Relaxed structures: MgCl2

In MgCl2, every Cl atom was replaced by F, Br or I. Each began in the structure of MgCl2, and the atoms and the lattice relaxed within its symmetry.

MgF2 (P-3m1), relaxed in PBE+D3(BJ) (Quantum ESPRESSO) (doubtful):
{"group": "P-3m1", "cell": {"a": 3.097, "c": 4.393}, "sites": [["F", "2d", "1/3", "2/3", 0.7862], ["Mg", "1a", 0, 0, 0]]}

MgBr2 (P-3m1), held on the lattice of MgCl2, relaxed in PBE+D3(BJ) (Quantum ESPRESSO):
{"group": "P-3m1", "cell": {"a": 3.619, "c": 5.843}, "sites": [["Br", "2d", "1/3", "2/3", 0.738], ["Mg", "1a", 0, 0, 0]]}
